Relaxed structures: Sn2Bi3InSe8

The amount of S in Sn2Bi3InSe8 was varied, by putting it in place of one Se atom (next to 3 Bi) in cells of 28 and 14 atoms. In each cell the atoms and the lattice relaxed.

Sn2Bi3InSe8 (C2/m), relaxed in PBEsol:
{"group": "C2/m", "cell": {"a": 13.485, "b": 4.115, "c": 15.31, "beta": 114.51}, "sites": [["Bi", "2a", 0, 0, 0], ["Bi", "4i", 0.1492, 0.5, 0.8592], ["In", "2d", 0, 0.5, 0.5], ["Se", "4i", 0.0076, 0, 0.1945], ["Se", "4i", 0.1194, 0, 0.4634], ["Se", "4i", 0.1646, 0.5, 0.6789], ["Se", "4i", 0.1666, 0.5, 0.0637], ["Sn", "4i", 0.2108, 0.5, 0.3566]]}

Sn2Bi3InSe8 (C2/m), relaxed in r2SCAN:
{"group": "C2/m", "cell": {"a": 13.806, "b": 4.134, "c": 15.64, "beta": 113.72}, "sites": [["Bi", "2a", 0, 0, 0], ["Bi", "4i", 0.1514, 0.5, 0.861], ["In", "2d", 0, 0.5, 0.5], ["Se", "4i", 0.0009, 0, 0.8113], ["Se", "4i", 0.1176, 0, 0.4663], ["Se", "4i", 0.1576, 0.5, 0.6787], ["Se", "4i", 0.163, 0.5, 0.06], ["Sn", "4i", 0.2242, 0.5, 0.3587]]}

Sn2Bi3InSe8 (C2/m), relaxed in r2SCAN+rVV10:
{"group": "C2/m", "cell": {"a": 13.631, "b": 4.124, "c": 15.43, "beta": 114.18}, "sites": [["Bi", "2a", 0, 0, 0], ["Bi", "4i", 0.1501, 0.5, 0.8603], ["In", "2d", 0, 0.5, 0.5], ["Se", "4i", 0.0033, 0, 0.1919], ["Se", "4i", 0.1183, 0, 0.4647], ["Se", "4i", 0.1606, 0.5, 0.6792], ["Se", "4i", 0.1648, 0.5, 0.0635], ["Sn", "4i", 0.2179, 0.5, 0.3572]]}

S substituting for Se (next to 3 Bi) in Sn2Bi3InSe8 (C2/m), 6.25% S, relaxed in HSE06:
28
Lattice="-6.8857 2.0557 -0.0856 -0.0005 8.2209 -0.0015 -0.5153 -2.0526 -14.3336" pbc="T T T"
Bi -7.391 4.11 -14.391
Bi -0.525 6.172 -14.31
Se -5.518 2.059 -13.537
Se -5.529 6.168 -13.537
Bi -3.472 -0.024 -12.38
Bi -3.475 4.139 -12.385
S -1.838 6.169 -11.79
Se -1.728 2.057 -11.652
Se -4.711 -0.005 -9.781
Se -4.715 4.119 -9.779
Sn -6.592 2.056 -9.284
Sn -6.599 6.168 -9.277
Se -1.862 2.055 -7.654
Se -1.865 6.17 -7.657
In -3.702 4.112 -7.211
In -3.706 8.222 -7.211
Se -5.544 2.056 -6.771
Se -5.547 6.167 -6.765
Sn -0.809 6.166 -5.151
Sn -0.805 2.058 -5.149
Se -2.687 4.108 -4.639
Se -2.688 8.225 -4.639
Se -5.649 6.166 -2.754
Se -5.668 2.057 -2.733
Bi -3.91 4.113 -2.029
Bi -3.906 8.22 -2.036
Se -1.845 2.055 -0.864
Se -1.848 6.167 -0.862

S substituting for Se (next to 3 Bi) in Sn2Bi3InSe8 (C2/m), 6.25% S, relaxed in PBEsol:
28
Lattice="-6.7277 2.0549 -0.0117 -0.0004 8.2179 -0.0023 -0.3547 -2.0504 -13.9027" pbc="T T T"
Bi -7.078 0.008 -13.877
Bi -7.068 4.11 -13.895
Se -5.218 2.059 -12.996
Se -5.237 6.168 -13.001
Bi -3.228 -0.022 -11.946
Bi -3.229 4.138 -11.941
S -1.56 6.168 -11.313
Se -1.469 2.057 -11.186
Se -4.615 -0.003 -9.46
Se -4.621 4.117 -9.454
Sn -6.531 2.05 -8.986
Sn -6.535 6.172 -8.98
Se -1.702 2.054 -7.458
Se -1.707 6.169 -7.467
In -3.55 4.109 -6.964
In -3.553 8.221 -6.961
Se -5.398 2.055 -6.469
Se -5.399 6.165 -6.466
Sn -0.567 6.163 -4.957
Sn -0.566 2.057 -4.949
Se -2.478 4.108 -4.466
Se -2.478 8.221 -4.466
Se -5.601 2.057 -2.687
Se -5.586 6.164 -2.709
Bi -3.819 4.11 -1.951
Bi -3.819 8.22 -1.959
Se -1.814 2.054 -0.895
Se -1.815 6.166 -0.889

S substituting for Se (next to 3 Bi) in Sn2Bi3InSe8 (C2/m), 6.25% S, relaxed in r2SCAN:
28
Lattice="-6.8868 2.0636 -0.0687 -0.0005 8.2528 -0.0014 -0.4807 -2.0607 -14.3011" pbc="T T T"
Bi -7.356 4.126 -14.344
Bi -0.485 6.196 -14.272
Se -5.483 2.067 -13.468
Se -5.497 6.192 -13.467
Bi -3.432 -0.024 -12.341
Bi -3.434 4.154 -12.343
S -1.783 6.192 -11.734
Se -1.681 2.064 -11.603
Se -4.702 -0.005 -9.756
Se -4.71 4.135 -9.753
Sn -6.583 2.06 -9.253
Sn -6.591 6.196 -9.249
Se -1.849 6.193 -7.653
Se -1.847 2.063 -7.649
In -3.69 4.128 -7.188
In -3.69 8.254 -7.187
Se -5.531 2.063 -6.73
Se -5.535 6.192 -6.727
Sn -0.787 2.066 -5.133
Sn -0.79 6.189 -5.135
Se -2.666 4.125 -4.619
Se -2.667 8.256 -4.618
Se -5.679 2.065 -2.729
Se -5.662 6.19 -2.75
Bi -3.91 4.128 -2.017
Bi -3.909 8.253 -2.022
Se -1.843 2.063 -0.881
Se -1.844 6.191 -0.879

S substituting for Se (next to 3 Bi) in Sn2Bi3InSe8 (C2/m), 6.25% S, relaxed in r2SCAN+rVV10:
28
Lattice="-6.8023 2.0587 -0.0351 -0.0001 8.2345 -0.0011 -0.4077 -2.0568 -14.0481" pbc="T T T"
Bi -7.196 4.116 -14.061
Bi -7.207 8.24 -14.048
Se -5.346 2.06 -13.153
Se -5.364 6.178 -13.153
Bi -3.312 -0.025 -12.095
Bi -3.313 4.145 -12.092
S -1.658 6.177 -11.466
Se -1.567 2.059 -11.344
Se -4.641 -0.004 -9.575
Se -4.65 4.124 -9.571
Sn -6.542 2.053 -9.089
Sn -6.545 6.184 -9.086
Se -1.773 2.058 -7.527
Se -1.778 6.18 -7.534
In -3.614 4.117 -7.047
In -3.616 8.236 -7.043
Se -5.456 2.058 -6.569
Se -5.458 6.177 -6.566
Sn -0.68 2.062 -5.016
Sn -0.681 6.175 -5.022
Se -2.575 4.116 -4.518
Se -2.575 8.237 -4.515
Se -5.631 2.06 -2.698
Se -5.616 6.176 -2.719
Bi -3.863 4.118 -1.971
Bi -3.863 8.235 -1.978
Se -1.816 2.058 -0.904
Se -1.816 6.177 -0.9

S substituting for Se (next to 3 Bi) in Sn2Bi3InSe8 (C2/m), 12.5% S, relaxed in HSE06:
14
Lattice="0 -4.1022 0 -6.8762 -2.0511 -0.0872 -0.5188 2.0511 -14.3155" pbc="T T T"
Bi -7.391 -4.102 -14.344
Se -5.5 -2.051 -13.493
Bi -3.449 0 -12.365
S -1.812 -2.051 -11.763
Se -4.707 0 -9.772
Sn -6.598 -2.051 -9.282
Se -1.868 -2.051 -7.648
In -3.709 -4.102 -7.203
Se -5.553 -2.051 -6.764
Sn -0.808 -2.051 -5.143
Se -2.693 -4.102 -4.63
Se -5.653 -2.051 -2.727
Bi -3.901 -4.102 -2.024
Se -1.822 -2.051 -0.863

S substituting for Se (next to 3 Bi) in Sn2Bi3InSe8 (C2/m), 12.5% S, relaxed in PBEsol:
14
Lattice="0 -4.1026 0 -6.7172 -2.0513 0.0018 -0.3276 2.0513 -13.8435" pbc="T T T"
Bi -7.02 -4.103 -13.78
Se -5.163 -2.051 -12.899
Bi -3.156 0 -11.871
S -1.496 -2.051 -11.234
Se -4.613 0 -9.42
Sn -6.535 -2.051 -8.955
Se -1.703 -2.051 -7.442
In -3.55 -4.103 -6.931
Se -5.397 -2.051 -6.434
Sn -0.557 -2.051 -4.936
Se -2.471 -4.103 -4.44
Se -5.583 -2.051 -2.661
Bi -3.806 -4.103 -1.928
Se -1.786 -2.051 -0.88

S substituting for Se (next to 3 Bi) in Sn2Bi3InSe8 (C2/m), 12.5% S, relaxed in r2SCAN:
14
Lattice="0 -4.1189 0 -6.8763 -2.0594 -0.0608 -0.4644 2.0594 -14.2593" pbc="T T T"
Bi -7.329 -4.119 -14.259
Se -5.443 -2.059 -13.39
Bi -3.384 0 -12.296
S -1.735 -2.059 -11.68
Se -4.695 0 -9.73
Sn -6.584 -2.059 -9.238
Se -1.846 -2.059 -7.631
In -3.688 -4.119 -7.165
Se -5.534 -2.059 -6.71
Sn -0.779 -2.059 -5.119
Se -2.663 -4.119 -4.597
Se -5.662 -2.059 -2.711
Bi -3.898 -4.119 -2.002
Se -1.816 -2.059 -0.874

S substituting for Se (next to 3 Bi) in Sn2Bi3InSe8 (C2/m), 12.5% S, relaxed in r2SCAN+rVV10:
14
Lattice="0 -4.1105 0 -6.7877 -2.0553 -0.026 -0.3886 2.0553 -14.0013" pbc="T T T"
Bi -7.154 -4.111 -13.965
Se -5.296 -2.055 -13.071
Bi -3.252 0 -12.036
S -1.602 -2.055 -11.403
Se -4.638 0 -9.546
Sn -6.545 -2.055 -9.072
Se -1.775 -2.055 -7.515
In -3.615 -4.111 -7.022
Se -5.458 -2.055 -6.545
Sn -0.672 -2.055 -5.006
Se -2.571 -4.111 -4.498
Se -5.61 -2.055 -2.678
Bi -3.846 -4.111 -1.955
Se -1.787 -2.055 -0.893
